Relaxed structures: AgCuIn4

In AgCuIn4, one Ag atom in 4 was replaced by Mg, Ni or Pt. All runs used one cell of 24 atoms, in which the atoms and the lattice relaxed.

AgCuIn4 (I422), relaxed in PBE:
{"group": "I422", "cell": {"a": 6.893, "c": 5.53}, "sites": [["Ag", "2b", 0, 0, 0.5], ["Cu", "2a", 0, 0, 0], ["In", "8j", 0.158, 0.342, 0.25]]}

Mg substituting for Ag in AgCuIn4 (I422), 1 in 4, relaxed in PBE:
{"group": "I422", "cell": {"a": 9.807, "c": 11.038}, "sites": [["Ag", "2a", 0, 0, 0], ["Ag", "4d", 0, 0.5, 0.25], ["Cu", "4c", 0, 0.5, 0], ["Cu", "4e", 0, 0, 0.253], ["In", "16k", 0.091, 0.2495, 0.1257], ["In", "16k", 0.0935, 0.2535, 0.6258], ["Mg", "2b", 0, 0, 0.5]]}

Ni substituting for Ag in AgCuIn4 (I422), 1 in 4, relaxed in PBE:
{"group": "I422", "cell": {"a": 9.631, "c": 11.029}, "sites": [["Ag", "2a", 0, 0, 0], ["Ag", "4d", 0, 0.5, 0.25], ["Cu", "4c", 0, 0.5, 0], ["Cu", "4e", 0, 0, 0.2538], ["In", "16k", 0.0873, 0.2403, 0.6208], ["In", "16k", 0.0933, 0.2502, 0.1254], ["Ni", "2b", 0, 0, 0.5]]}

Pt substituting for Ag in AgCuIn4 (I422), 1 in 4, relaxed in PBE:
{"group": "I422", "cell": {"a": 9.682, "c": 11.045}, "sites": [["Ag", "2a", 0, 0, 0], ["Ag", "4d", 0, 0.5, 0.25], ["Cu", "4c", 0, 0.5, 0], ["Cu", "4e", 0, 0, 0.2497], ["In", "16k", 0.0899, 0.245, 0.6231], ["In", "16k", 0.0936, 0.2504, 0.1251], ["Pt", "2b", 0, 0, 0.5]]}
